Computed properties of BaPt2P (I41/amd)

The starting structure is a calculated one from the Alexandria database (agm002877717).

Structure relaxed by r2SCAN in our DFT code. Relaxed separately: the hybrid HSE06 (our DFT code), PBEsol (our DFT code) and the machine-learned potential PET-OMat-S.

Computing times, on virtual CPUs of a shared AMD EPYC server
Method | k-points | One run
r2SCAN (our DFT code) | 8×8×8 | 1.7 min on 1 CPU
r2SCAN (VASP) | 8×8×8 | not given
PBEsol (our DFT code) | 8×8×8 | 56 s on 1 CPU
r2SCAN+SOC (our DFT code) | 8×8×8 | 2 min on 2 CPUs
MGGAC (VASP) | 8×8×8 | not given
HSE06 (our DFT code) | 7×7×7 | 58 s on 12 CPUs
PET-OMat-S | n/a | under 1 s on 1 CPU
One run is the wall time to compute the 8-atom cell from scratch, at fixed geometry with those k-points, plus any analysis of its bands, orbitals and charges, which differs between methods.

The formation energy's elemental references include orthorhombic P. HSE06 tends to make a metal's bands too wide and its moments too large, so a GGA is often nearer to measurement. The density of states is a broadened average over interpolated bands, and can be 20% or more from the value at the Fermi level itself.

Formation energy (eV/atom): r2SCAN gives −1.052, HSE06 gives −1.084, PBEsol gives −0.878, PET-OMat-S gives −0.920
Volume per atom (Å³): r2SCAN gives 26.16, HSE06 gives 26.18, PBEsol gives 25.67, PET-OMat-S gives 26.92
Bulk modulus (GPa): HSE06 gives 91, PBEsol gives 95, PET-OMat-S gives 81
Density of states at E_F (states/eV per atom): r2SCAN gives 0.31, HSE06 gives 0.23, PBEsol gives 0.35
Shear modulus (GPa): HSE06 gives 22, PBEsol gives 21, PET-OMat-S gives 12
Debye temperature from elasticity (K): HSE06 gives 180, PBEsol gives 176, PET-OMat-S gives 132

It has no band gap in r2SCAN. It has none in HSE06 either. MN12-L in the program VASP has no result, as it failed a test of convergence.

At 0 K, PBEsol finds no imaginary vibration at the zone centre, though PET-OMat-S finds a vibration that is very soft or unstable.

The crystal is tetragonal (I41/amd). Its primitive cell in POSCAR format:
BaPt2P
1.0
-3.7119 0 -3.7119
-3.7119 0 3.7119
3.7119 7.5957 0
P Ba Pt
2 2 4
Direct
0 0 0
0.75 0.25 0.5
0.25 0.75 0.5
0.5 0.5 0
0.875 0.625 0.75
0.375 0.125 0.25
0.875 0.125 0.75
0.875 0.125 0.25